Relaxed structures: SiSe

In SiSe, every Si atom was replaced by Ge or Sn. Each began in the structure of SiSe, and the atoms and the lattice relaxed within its symmetry.

SiSe (Cmc21), relaxed in rev-vdW-DF2 (Quantum ESPRESSO):
{"group": "Cmc2_1", "cell": {"a": 3.531, "b": 13.925, "c": 3.985}, "sites": [["Se", "4a", 0, 0.3472, 0.937], ["Si", "4a", 0, 0.0461, 0.5108]]}

GeSe (Cmcm), relaxed in rev-vdW-DF2 (Quantum ESPRESSO) (doubtful: two programs disagree under rev-vdW-DF2):
{"group": "Cmcm", "cell": {"a": 3.659, "b": 13.752, "c": 4.23}, "sites": [["Ge", "4c", 0, 0.05, 0.75], ["Se", "4c", 0, 0.3357, 0.25]]}

SnSe (Cmc21), relaxed in r2SCAN+rVV10 (VASP):
{"group": "Cmc2_1", "cell": {"a": 4.19, "b": 11.729, "c": 4.434}, "sites": [["Se", "4a", 0, 0.3524, 0.6811], ["Sn", "4a", 0, 0.1218, 0.7667]]}

SnSe (Cmc21), relaxed in rev-vdW-DF2 (Quantum ESPRESSO):
{"group": "Cmc2_1", "cell": {"a": 4.236, "b": 11.744, "c": 4.377}, "sites": [["Se", "4a", 0, 0.3571, 0.8071], ["Sn", "4a", 0, 0.1238, 0.7451]]}

GeSe (Cmc21), held on the lattice of SiSe, relaxed in r2SCAN+rVV10 (VASP):
{"group": "Cmc2_1", "cell": {"a": 3.507, "b": 14.031, "c": 3.965}, "sites": [["Ge", "4a", 0, 0.0508, 0.9658], ["Se", "4a", 0, 0.3417, 0.5864]]}

GeSe (Cmc21), held on the lattice of SiSe, relaxed in rev-vdW-DF2 (Quantum ESPRESSO):
{"group": "Cmc2_1", "cell": {"a": 3.532, "b": 13.918, "c": 3.985}, "sites": [["Ge", "4a", 0, 0.0537, 0.9409], ["Se", "4a", 0, 0.3407, 0.6113]]}
